Relaxed structures: AlPO4

In AlPO4, every P atom was replaced by N, As or Sb. Each began in the structure of AlPO4, and the atoms and the lattice relaxed within its symmetry.

AlSbO4 (P3121), relaxed in PBE (VASP):
{"group": "P3_121", "cell": {"a": 5.328, "c": 12.003}, "sites": [["Al", "3a", 0, 0.4559, "2/3"], ["O", "6c", 0.0958, 0.6946, 0.7818], ["O", "6c", 0.1169, 0.7117, 0.2892], ["Sb", "3b", 0, 0.4534, "1/6"]]}

AlAsO4 (P3121), held on the lattice of AlPO4, relaxed in PBE (VASP):
{"group": "P3_121", "cell": {"a": 5.062, "c": 11.171}, "sites": [["Al", "3a", 0, 0.4538, "2/3"], ["As", "3b", 0, 0.4519, "1/6"], ["O", "6c", 0.101, 0.698, 0.2846], ["O", "6c", 0.1074, 0.7082, 0.7888]]}
